VZnAl2 (I-4m2)

VZnAl2 was derived from VZnGa2 (I-4m2) by replacing Ga by Al.

We optimised the atoms and lattice with plane-wave r2SCAN in VASP, keeping the symmetry. We then ran the hybrid HSE06 (VASP) on the result. For comparison we relaxed it with PBEsol (VASP) and the machine-learned potential PET-OMAD-S.

Computing times, on virtual CPUs of a shared Intel Xeon server
Method | k-points | One run
r2SCAN (VASP) | 10×10×10 | not given
r2SCAN (GPAW) | 10×10×10 | 3.9 min on 2 CPUs
PBEsol (VASP) | 10×10×10 | not given
MS2 (GPAW) | 10×10×10 | 4 min on 2 CPUs
MS-PBEl (VASP) | 10×10×10 | not given
HSE06 (VASP) | 10×10×10 | not given
PET-OMAD-S | n/a | under 1 s on 1 CPU
PBEsol+DMFT (w2dynamics) | 10×10×10 | not given
One run is the wall time to compute the 4-atom cell from scratch, at fixed geometry with those k-points, plus any analysis of its bands, orbitals and charges, which differs between methods. HSE06 (VASP) takes its exact exchange from every second k-point along each axis. DMFT's k-points and times are for primitive cells, which can have fewer atoms, and one run covers its bands and all the iterations of its loop.

HSE06 tends to make a metal's bands too wide and its moments too large, so a GGA is often nearer to measurement. The density of states is a broadened average over interpolated bands, and can be 20% or more from the value at the Fermi level itself.

Method | Formation energy (eV/atom) | Volume per atom (Å³) | Bulk modulus (GPa) | Density of states within 0.4 eV of E_F (states/eV per atom)
r2SCAN | −0.209 | 14.17 | n/a | 0.54
HSE06 | n/a | n/a | n/a | 0.36
PBEsol | −0.177 | 14.09 | n/a | 0.59
PET-OMAD-S | −0.173 | 14.09 | 123 | n/a

It has no band gap in r2SCAN, and the states at the Fermi level are mainly V d. It has none in HSE06 either. RPA@r2SCAN in the program VASP has no result, as it didn't converge within the allowed steps. Dynamical mean-field theory (PBEsol+DMFT in w2dynamics; U = 4.9 eV and J = 0.64 eV on V d) describes the paramagnet at 600 K. Such results depend on U and J. The paramagnet is a Fermi liquid. It has a mass enhancement of 1.4 and no large unscreened d moment.

At 0 K, PET-OMAD-S finds no imaginary vibration in a supercell of 32 atoms.

{"space_group": "I-4m2 (No. 119)", "abc_angstrom": [3.666, 3.666, 8.434], "angles": [90, 90, 90], "sites": [["V", "2a", 0, 0, 0], ["Zn", "2d", 0.5, 0, 0.25], ["Al", "2b", 0, 0, 0.5], ["Al", "2c", 0, 0.5, 0.25]]}